Relaxed structures: LiPd4AgAl2

In LiPd4AgAl2, one Ag atom in 4 was replaced by Ni or Cu. All runs used one cell of 32 atoms, in which the atoms and the lattice relaxed.

Ni substituting for Ag in LiPd4AgAl2 (R-3m), 1 in 4, relaxed in PBEsol (VASP):
{"group": "R-3m", "cell": {"a": 8.536, "c": 21.032}, "sites": [["Ag", "9e", 0, 0.5, 0], ["Al", "6c", 0, 0, 0.2503], ["Al", "18h", 0.0025, 0.5012, 0.7493], ["Li", "3b", 0, 0, 0.5], ["Li", "9d", 0, 0.5, 0.5], ["Ni", "3a", 0, 0, 0], ["Pd", "6c", 0, 0, 0.1256], ["Pd", "6c", 0, 0, 0.3823], ["Pd", "18h", 0.0015, 0.5007, 0.8715], ["Pd", "18h", 0.0093, 0.5046, 0.6205]]}

Cu substituting for Ag in LiPd4AgAl2 (R-3m), 1 in 4, relaxed in PBEsol (VASP):
{"group": "R-3m", "cell": {"a": 8.534, "c": 21.093}, "sites": [["Ag", "9e", 0, 0.5, 0], ["Al", "6c", 0, 0, 0.2504], ["Al", "18h", 0.0004, 0.5002, 0.7501], ["Cu", "3a", 0, 0, 0], ["Li", "3b", 0, 0, 0.5], ["Li", "9d", 0, 0.5, 0.5], ["Pd", "6c", 0, 0, 0.1259], ["Pd", "6c", 0, 0, 0.3821], ["Pd", "18h", 0.0018, 0.5009, 0.8718], ["Pd", "18h", 0.0093, 0.5046, 0.6205]]}
